Relaxed structures: ZrCoGe

Films of ZrCoGe with (001) faces were cut to different thicknesses. Each has the bulk's composition, and bare surfaces. Indices refer to the conventional cell of the ordered crystal (P4/nmm). The in-plane lattice was held at the bulk's, and all atoms relaxed.

The (001) surface of ZrCoGe (P4/nmm), 6.4 Å film, spin-polarized, relaxed in PBEsol (VASP):
6
Lattice="3.7892 0 0 0 3.7892 0 0 0 17.1132" pbc="T T F"
Zr 0 1.895 6.698
Ge 1.895 0 7.008
Co 0 0 8.557
Co 1.895 1.895 8.557
Ge 0 1.895 10.105
Zr 1.895 0 10.415

The (001) surface of ZrCoGe (P4/nmm), 12.8 Å film, relaxed in PBEsol (VASP):
12
Lattice="3.7892 0 0 0 3.7892 0 0 0 23.5023" pbc="T T F"
Zr 0 1.895 6.679
Ge 1.895 0 7.033
Co 0 0 8.519
Co 1.895 1.895 8.519
Ge 0 1.895 10.063
Zr 1.895 0 10.616
Zr 0 1.895 12.886
Ge 1.895 0 13.439
Co 0 0 14.983
Co 1.895 1.895 14.983
Ge 0 1.895 16.47
Zr 1.895 0 16.824

The (001) surface of ZrCoGe (P4/nmm), 19.2 Å film, relaxed in PBEsol (VASP):
18
Lattice="3.7892 0 0 0 3.7892 0 0 0 29.8915" pbc="T T F"
Zr 0 1.895 6.676
Ge 1.895 0 7.028
Co 0 0 8.516
Co 1.895 1.895 8.516
Ge 0 1.895 10.062
Zr 1.895 0 10.612
Zr 0 1.895 12.885
Ge 1.895 0 13.48
Co 0 0 14.946
Co 1.895 1.895 14.946
Ge 0 1.895 16.411
Zr 1.895 0 17.006
Zr 0 1.895 19.28
Ge 1.895 0 19.83
Co 0 0 21.375
Co 1.895 1.895 21.375
Ge 0 1.895 22.863
Zr 1.895 0 23.216
